Relaxed structures: CaCu2S2

In CaCu2S2, every S atom was replaced by Se or Te. Each began in the structure of CaCu2S2, and the atoms and the lattice relaxed within its symmetry.

CaCu2S2 (P-3m1), relaxed in HSE06 (our DFT code):
{"group": "P-3m1", "cell": {"a": 3.933, "c": 6.52}, "sites": [["Ca", "1a", 0, 0, 0], ["Cu", "2d", "1/3", "2/3", 0.3751], ["S", "2d", "1/3", "2/3", 0.7444]]}

CaCu2S2 (P-3m1), relaxed in PBEsol (GPAW):
{"group": "P-3m1", "cell": {"a": 3.864, "c": 6.448}, "sites": [["Ca", "1a", 0, 0, 0], ["Cu", "2d", "1/3", "2/3", 0.3727], ["S", "2d", "1/3", "2/3", 0.7409]]}

CaCu2Se2 (P-3m1), relaxed in PBEsol (GPAW):
{"group": "P-3m1", "cell": {"a": 4.045, "c": 6.71}, "sites": [["Ca", "1a", 0, 0, 0], ["Cu", "2d", "1/3", "2/3", 0.3743], ["Se", "2d", "1/3", "2/3", 0.7427]]}

CaCu2Te2 (P-3m1), relaxed in PBEsol (GPAW):
{"group": "P-3m1", "cell": {"a": 4.312, "c": 7.146}, "sites": [["Ca", "1a", 0, 0, 0], ["Cu", "2d", "1/3", "2/3", 0.3685], ["Te", "2d", "1/3", "2/3", 0.738]]}

CaCu2Te2 (P-3m1), relaxed in r2SCAN (our DFT code):
{"group": "P-3m1", "cell": {"a": 4.355, "c": 7.25}, "sites": [["Ca", "1a", 0, 0, 0], ["Cu", "2d", "1/3", "2/3", 0.3711], ["Te", "2d", "1/3", "2/3", 0.7385]]}

CaCu2Se2 (P-3m1), held on the lattice of CaCu2S2, relaxed in HSE06 (our DFT code):
{"group": "P-3m1", "cell": {"a": 3.933, "c": 6.52}, "sites": [["Ca", "1a", 0, 0, 0], ["Cu", "2d", "1/3", "2/3", 0.3764], ["Se", "2d", "1/3", "2/3", 0.7491]]}

CaCu2Se2 (P-3m1), held on the lattice of CaCu2S2, relaxed in PBEsol (GPAW):
{"group": "P-3m1", "cell": {"a": 3.864, "c": 6.448}, "sites": [["Ca", "1a", 0, 0, 0], ["Cu", "2d", "1/3", "2/3", 0.3766], ["Se", "2d", "1/3", "2/3", 0.7488]]}

CaCu2Se2 (P-3m1), held on the lattice of CaCu2S2, relaxed in r2SCAN (our DFT code):
{"group": "P-3m1", "cell": {"a": 3.894, "c": 6.507}, "sites": [["Ca", "1a", 0, 0, 0], ["Cu", "2d", "1/3", "2/3", 0.3771], ["Se", "2d", "1/3", "2/3", 0.7475]]}
